Relaxed structures: HfNiSi2

Biaxial strain was applied to HfNiSi2 in the (001) plane. Positive strain is tensile. Indices refer to the conventional cell of the ordered crystal (Pmn21). The atoms and the rest of the lattice relaxed, so that the only stress is the imposed one.

HfNiSi2 (Pmn21), +0.75% biaxial strain in the (001) plane, relaxed in PBEsol:
{"group": "Pmn2_1", "cell": {"a": 3.859, "b": 5.658, "c": 5.098}, "sites": [["Hf", "2a", 0, 0.4104, 0.6339], ["Ni", "2a", 0, 0.8976, 0.8638], ["Si", "2a", 0, 0.2537, 0.1418], ["Si", "2a", 0, 0.8611, 0.3606]]}

HfNiSi2 (Pmn21), +2.25% biaxial strain in the (001) plane, relaxed in PBEsol:
{"group": "Pmn2_1", "cell": {"a": 3.917, "b": 5.742, "c": 5.041}, "sites": [["Hf", "2a", 0, 0.4144, 0.6344], ["Ni", "2a", 0, 0.8992, 0.8648], ["Si", "2a", 0, 0.2518, 0.142], ["Si", "2a", 0, 0.8592, 0.3587]]}

HfNiSi2 (Pmn21), +2.25% biaxial strain in the (001) plane, other dimensions held, relaxed in PBEsol:
{"group": "Pmn2_1", "cell": {"a": 3.917, "b": 5.742, "c": 5.128}, "sites": [["Hf", "2a", 0, 0.412, 0.6351], ["Ni", "2a", 0, 0.8995, 0.8627], ["Si", "2a", 0, 0.2529, 0.1429], ["Si", "2a", 0, 0.8606, 0.3594]]}
